BiAs3Se2Te4 (Imm2)

BiAs3Se2Te4 was built from BiSb3Se2Te4 (Imm2; itself made from Sb2Te3 by substitution) by replacing Sb by As.

PBEsol: plane-wave DFT (VASP), gave the structure
MACE-MPA-0: machine-learned potential, relaxed for itself

Computing times, on virtual CPUs of a shared server
Method | k-points | One run
PBEsol (VASP) | 8×8×8 | 4.4 min on 2 CPUs
r2SCAN (VASP) | 8×8×8 | 5.2 min on 2 CPUs
MACE-MPA-0 | n/a | under 1 s on 1 CPU
One run is the wall time to compute the 10-atom cell from scratch, at fixed geometry with those k-points, plus any analysis of its bands, orbitals and charges, which differs between methods.

A machine-learned potential finds that this structure, once disturbed, distorts and gains at least 66 meV per atom. The density of states is a broadened average over interpolated bands, and can be 20% or more from the value at the Fermi level itself.

Orthorhombic, Imm2 (No. 44), with a = 4.101 Å, b = 5.977 Å, c = 21.265 Å
Se 2a (0, 0, 0.4895), 2b (1/2, 0, 0.0005)
As 2b (1/2, 0, 0.3986), 2b (0, 1/2, 0.3073), 2b (1/2, 0, 0.2011)
Te 2a (0, 0, 0.8978), 2a (0, 0, 0.1087), 2a (0, 0, 0.3050), 2a (0, 0, 0.7016)
Bi 2b (0, 1/2, 0.0900)

Property | Method and value
Formation energy (eV/atom) | PBEsol gives 0.037, MACE-MPA-0 gives 0.024
Volume per atom (Å³) | PBEsol gives 26.06, MACE-MPA-0 gives 27.73
Density of states at E_F (states/eV per atom) | PBEsol gives 0.56

It has no band gap in PBEsol, and the states at the Fermi level are mainly As p, Te p and Se p.

At 0 K, MACE-MPA-0 finds it unstable, with imaginary vibration at the zone centre (down to 53i cm⁻¹). In PBEsol it is unstable against its elements.